Relaxed structures: RbAuF4

Hydrostatic pressure was applied to RbAuF4. The atoms and the lattice relaxed at each pressure.

RbAuF4 (P4/mmm), unstable to distortion according to a learned potential, relaxed in PBEsol (Quantum ESPRESSO):
{"group": "P4/mmm", "cell": {"a": 4.254, "c": 6.355}, "sites": [["Au", "1d", 0.5, 0.5, 0.5], ["F", "2e", 0, 0.5, 0.5], ["F", "2h", 0.5, 0.5, 0.1904], ["Rb", "1a", 0, 0, 0]]}

RbAuF4 (P4/mmm), unstable to distortion according to a learned potential, relaxed in LDA (GPAW):
{"group": "P4/mmm", "cell": {"a": 4.207, "c": 6.249}, "sites": [["Au", "1d", 0.5, 0.5, 0.5], ["F", "2e", 0, 0.5, 0.5], ["F", "2h", 0.5, 0.5, 0.1829], ["Rb", "1a", 0, 0, 0]]}

RbAuF4 (P4/mmm), unstable to distortion according to a learned potential, relaxed in MS0 (VASP):
{"group": "P4/mmm", "cell": {"a": 4.268, "c": 6.367}, "sites": [["Au", "1d", 0.5, 0.5, 0.5], ["F", "2e", 0, 0.5, 0.5], ["F", "2h", 0.5, 0.5, 0.1905], ["Rb", "1a", 0, 0, 0]]}

RbAuF4 (P4/mmm), at 2.5 GPa, relaxed in r2SCAN (VASP) (doubtful):
{"group": "P4/mmm", "cell": {"a": 4.202, "c": 6.25}, "sites": [["Au", "1d", 0.5, 0.5, 0.5], ["F", "2e", 0, 0.5, 0.5], ["F", "2h", 0.5, 0.5, 0.1844], ["Rb", "1a", 0, 0, 0]]}

RbAuF4 (P4/mmm), at 2.5 GPa, relaxed in PBEsol (Quantum ESPRESSO):
{"group": "P4/mmm", "cell": {"a": 4.196, "c": 6.222}, "sites": [["Au", "1d", 0.5, 0.5, 0.5], ["F", "2e", 0, 0.5, 0.5], ["F", "2h", 0.5, 0.5, 0.1849], ["Rb", "1a", 0, 0, 0]]}

RbAuF4 (P4/mmm), at 2.5 GPa, relaxed in LDA (GPAW):
{"group": "P4/mmm", "cell": {"a": 4.159, "c": 6.153}, "sites": [["Au", "1d", 0.5, 0.5, 0.5], ["F", "2e", 0, 0.5, 0.5], ["F", "2h", 0.5, 0.5, 0.179], ["Rb", "1a", 0, 0, 0]]}

RbAuF4 (P4/mmm), at 2.5 GPa, relaxed in MS0 (VASP):
{"group": "P4/mmm", "cell": {"a": 4.211, "c": 6.24}, "sites": [["Au", "1d", 0.5, 0.5, 0.5], ["F", "2e", 0, 0.5, 0.5], ["F", "2h", 0.5, 0.5, 0.1853], ["Rb", "1a", 0, 0, 0]]}

RbAuF4 (P4/mmm), at 5 GPa, relaxed in r2SCAN (VASP) (doubtful):
{"group": "P4/mmm", "cell": {"a": 4.156, "c": 6.163}, "sites": [["Au", "1d", 0.5, 0.5, 0.5], ["F", "2e", 0, 0.5, 0.5], ["F", "2h", 0.5, 0.5, 0.1811], ["Rb", "1a", 0, 0, 0]]}

RbAuF4 (P4/mmm), at 5 GPa, relaxed in PBEsol (Quantum ESPRESSO):
{"group": "P4/mmm", "cell": {"a": 4.148, "c": 6.132}, "sites": [["Au", "1d", 0.5, 0.5, 0.5], ["F", "2e", 0, 0.5, 0.5], ["F", "2h", 0.5, 0.5, 0.1814], ["Rb", "1a", 0, 0, 0]]}

RbAuF4 (P4/mmm), at 5 GPa, relaxed in LDA (GPAW):
{"group": "P4/mmm", "cell": {"a": 4.118, "c": 6.083}, "sites": [["Au", "1d", 0.5, 0.5, 0.5], ["F", "2e", 0, 0.5, 0.5], ["F", "2h", 0.5, 0.5, 0.1764], ["Rb", "1a", 0, 0, 0]]}

RbAuF4 (P4/mmm), at 5 GPa, relaxed in MS0 (VASP):
{"group": "P4/mmm", "cell": {"a": 4.164, "c": 6.152}, "sites": [["Au", "1d", 0.5, 0.5, 0.5], ["F", "2e", 0, 0.5, 0.5], ["F", "2h", 0.5, 0.5, 0.1819], ["Rb", "1a", 0, 0, 0]]}

RbAuF4 (P4/mmm), at 10 GPa, relaxed in r2SCAN (VASP) (doubtful):
{"group": "P4/mmm", "cell": {"a": 4.083, "c": 6.041}, "sites": [["Au", "1d", 0.5, 0.5, 0.5], ["F", "2e", 0, 0.5, 0.5], ["F", "2h", 0.5, 0.5, 0.1769], ["Rb", "1a", 0, 0, 0]]}

RbAuF4 (P4/mmm), at 10 GPa, relaxed in PBEsol (Quantum ESPRESSO):
{"group": "P4/mmm", "cell": {"a": 4.073, "c": 6.006}, "sites": [["Au", "1d", 0.5, 0.5, 0.5], ["F", "2e", 0, 0.5, 0.5], ["F", "2h", 0.5, 0.5, 0.1769], ["Rb", "1a", 0, 0, 0]]}

RbAuF4 (P4/mmm), at 10 GPa, relaxed in LDA (GPAW):
{"group": "P4/mmm", "cell": {"a": 4.052, "c": 5.979}, "sites": [["Au", "1d", 0.5, 0.5, 0.5], ["F", "2e", 0, 0.5, 0.5], ["F", "2h", 0.5, 0.5, 0.1728], ["Rb", "1a", 0, 0, 0]]}

RbAuF4 (P4/mmm), at 10 GPa, relaxed in MS0 (VASP):
{"group": "P4/mmm", "cell": {"a": 4.09, "c": 6.028}, "sites": [["Au", "1d", 0.5, 0.5, 0.5], ["F", "2e", 0, 0.5, 0.5], ["F", "2h", 0.5, 0.5, 0.1775], ["Rb", "1a", 0, 0, 0]]}
